Relaxed structures: VRuSi

In VRuSi, every Ru atom was replaced by Ni, Pd, Ir or Pt. Each began in the structure of VRuSi, and the atoms and the lattice relaxed within its symmetry.

VRuSi (P-62m), spin-polarized, unstable to distortion according to a learned potential, relaxed in PBE (VASP):
{"group": "P-62m", "cell": {"a": 6.335, "c": 3.543}, "sites": [["Ru", "3f", 0, 0.2541, 0], ["Si", "1b", 0, 0, 0.5], ["Si", "2c", "1/3", "2/3", 0], ["V", "3g", 0, 0.5829, 0.5]]}

VNiSi (P-62m), held on the lattice of VRuSi, spin-polarized, relaxed in PBE (VASP):
{"group": "P-62m", "cell": {"a": 6.335, "c": 3.543}, "sites": [["Ni", "3f", 0, 0.2537, 0], ["Si", "1b", 0, 0, 0.5], ["Si", "2c", "1/3", "2/3", 0], ["V", "3g", 0, 0.5872, 0.5]]}
